Relaxed structures: PdSeS

One point defect at a time was put into PdSeS: S vacancy; Pd-on-Se antisite. The perfect cell has 24 atoms. Its lattice was held, and the atoms relaxed.

PdSeS (P21/c), relaxed in rVV10:
{"group": "P2_1/c", "cell": {"a": 5.769, "b": 5.849, "c": 7.49, "beta": 91.39}, "sites": [["Pd", "2a", 0, 0, 0], ["Pd", "2d", 0.5, 0, 0.5], ["S", "4e", 0.3951, 0.1145, 0.0742], ["Se", "4e", 0.1116, 0.6116, 0.1079]]}

A neutral S vacancy in PdSeS (P21/c), 24-atom cell, relaxed in rVV10:
23
Lattice="-5.7691 -5.8492 -0.0613 5.7691 -5.8492 0.0613 -5.6671 0 7.4283" pbc="T T T"
Pd -5.696 -5.855 0.053
S 3.533 -5.168 0.598
Se -0.636 -8.036 0.733
Se -0.622 -2.345 0.753
Se -5.153 -5.247 2.892
Se 0.652 -5.189 2.892
S -3.464 -2.274 3.101
S -3.476 -8.135 3.193
Pd 0.026 -8.791 3.725
Pd -2.87 -5.87 3.695
Pd 2.878 -5.869 3.82
Pd 0.02 -2.938 3.797
S -2.266 -3.618 4.245
S -2.249 -9.461 4.337
Se -0.602 -6.497 4.499
Se -6.418 -6.509 4.604
Se -4.989 -3.524 6.538
Se -5.017 -9.465 6.661
S -3.335 -6.511 6.903
S -9.008 -6.391 7.148
Pd -5.659 -5.846 7.179
Pd -2.743 -8.752 7.341
Pd -8.532 -8.759 7.389

A neutral Pd-on-Se antisite in PdSeS (P21/c), 24-atom cell, relaxed in rVV10:
24
Lattice="-5.7691 -5.8492 -0.0613 5.7691 -5.8492 0.0613 -5.6671 0 7.4283" pbc="T T T"
Pd -5.692 -5.901 -0.029
Pd 0.051 -5.817 0.057
Pd -2.811 -8.802 0.193
S -2.216 -5.155 0.516
Se -0.398 -2.504 0.476
S 3.567 -5.242 0.672
Se -0.553 -8.084 0.902
Se -5.181 -5.219 2.86
Se 0.593 -5.112 2.971
S -3.5 -2.225 3.136
S -3.56 -8.09 3.173
Pd -0.029 -8.746 3.645
Pd -2.928 -5.832 3.736
Pd 2.855 -5.818 3.784
Pd -5.818 -8.744 3.855
S -2.29 -9.411 4.284
S -2.397 -3.573 4.384
Se -0.648 -6.49 4.532
Se -6.432 -6.434 4.573
Pd -4.761 -3.59 6.149
Se -5.023 -9.435 6.693
S -9.109 -6.601 6.913
S -3.364 -6.461 6.919
Pd -8.464 -2.945 7.259
